Monoclinic Ag5Mg3 from first principles

This crystal was modelled from Ag5Al3 (C2/m) by replacing Al by Ga, then replacing Ga by Mg.

How was it computed?
The geometry is from r2SCAN (our DFT code, 500 eV cutoff) under symmetry constraints. Values from the hybrid HSE06 (our DFT code), PBEsol (our DFT code) and the machine-learned potential PET-OMAD-S follow a separate relaxation.

Computing times, on virtual CPUs of a shared Intel Xeon server
Method | k-points | One run
r2SCAN (our DFT code) | 14×14×14 | 5.7 min on 6 CPUs
r2SCAN (VASP) | 14×14×14 | not given
PBEsol (our DFT code) | 14×14×14 | 2.8 min on 4 CPUs
HSE03 (our DFT code) | 11×11×11 | 3.6 min on 16 CPUs
HSE06 (our DFT code) | 11×11×11 | 2.5 min on 16 CPUs
PET-OMAD-S | n/a | under 1 s on 1 CPU
One run is the wall time to compute the 8-atom cell from scratch, at fixed geometry with those k-points, plus any analysis of its bands, orbitals and charges, which differs between methods.

The cell's proportions changed by 92% as it relaxed. HSE06 tends to make a metal's bands too wide and its moments too large, so a GGA is often nearer to measurement. The density of states is a broadened average over interpolated bands, and can be 20% or more from the value at the Fermi level itself.

Where are the atoms?
The crystal is monoclinic (C2/m). Its primitive cell in extended XYZ format, in Å:
8
Lattice="0 -4.0002 0 -4.6301 2.0001 0.304 0.3407 2.0001 -7.7031" pbc="T T T"
Mg -2.145 0 -3.7
Mg -1.321 0 -6.601
Mg -2.968 0 -0.798
Ag 0 0 0
Ag -0.338 -2 -4.77
Ag -3.952 2 -2.629
Ag -1.147 -2 -1.822
Ag -3.142 2 -5.577

What does the calculation predict?
Method | Formation energy (eV/atom) | Volume per atom (Å³) | Bulk modulus (GPa) | Density of states at E_F (states/eV per atom)
r2SCAN | −0.147 | 17.78 | n/a | 0.28
HSE06 | −0.173 | 18.20 | n/a | 0.25
PBEsol | −0.194 | 17.34 | n/a | 0.28
PET-OMAD-S | −0.189 | 17.31 | 77 | n/a

It has no band gap in r2SCAN. It has none in HSE03 or HSE06 either.

What is known of its stability?
At 0 K, PET-OMAD-S finds no imaginary vibration in a supercell of 32 atoms.